Crystal record: MgZr3N (Pmmm)

The starting structure is a calculated one from the Alexandria database (agm003107439).

Method
The geometry is from r2SCAN (our DFT code, 500 eV cutoff) under symmetry constraints. Values from the hybrid HSE06 (our DFT code) follow a separate relaxation.

Computing times, on virtual CPUs of a shared Intel Xeon server
Method | k-points | One run
r2SCAN (our DFT code) | 11×8×6 | 95 s on 1 CPU
r2SCAN+rVV10 (our DFT code) | 11×8×6 | 54 s on 1 CPU
HSE06 (our DFT code) | 9×7×5 | 2.1 min on 2 CPUs
One run is the wall time to compute the 5-atom cell from scratch, at fixed geometry with those k-points, plus any analysis of its bands, orbitals and charges, which differs between methods.

The plasma energy is the unscreened one, from the bands' slopes on the Fermi surface, which was sampled on a fine grid of its own, and not on the k-mesh. It is not the plasmon's energy, which is shifted by transitions between bands. Among metals that have been measured, Drude fits to optical data mostly come within 10% of such values for simple and noble metals. They are up to about 40% lower for transition metals and their compounds, and lower still for strongly correlated ones. The mean over directions is a root mean square. The resistivity is only the part that phonons cause in a perfect, ordered crystal, by the Boltzmann equation with harmonic phonons and no thermal expansion. In tests, half of 74 compounds measured 1.1 to 2 times r2SCAN's value, or 1.2 to 2.1 times PBEsol's, in part from their defects. A quarter measured more, carbides often several times as much, and a few about a third less than was computed. The mean over directions is the inverse of the mean conductivity, and is near a polycrystal's value. HSE06 tends to make a metal's bands too wide and its moments too large, so a GGA is often nearer to measurement.

Structure
The crystal is orthorhombic (Pmmm). Its primitive cell in fractional coordinates:
a, b, c = 3.33, 4.427, 6.49 Å; α, β, γ = 90°, 90°, 90°
N 0 0.5 0.5
Mg 0 0 0
Zr 0 0 0.5
Zr 0.5 0.5 0.2665
Zr 0.5 0.5 0.7335

Stability
At 0 K, r2SCAN finds no imaginary vibration in a supercell of 120 atoms.

Properties
Property | r2SCAN | HSE06
Formation energy (eV/atom) | −0.797 | −0.772
Volume per atom (Å³) | 19.13 | 19.01
Resistivity from phonons at 300 K (mean over directions), in μΩ cm | 36.7 | n/a
Drude plasma energy (mean over directions), in eV | 3.32 | n/a

It has no band gap in r2SCAN, and the states at the Fermi level are mainly Zr d. It has none in HSE06 either. GAM in the program VASP disagrees on the formation energy, giving −0.449 eV/atom.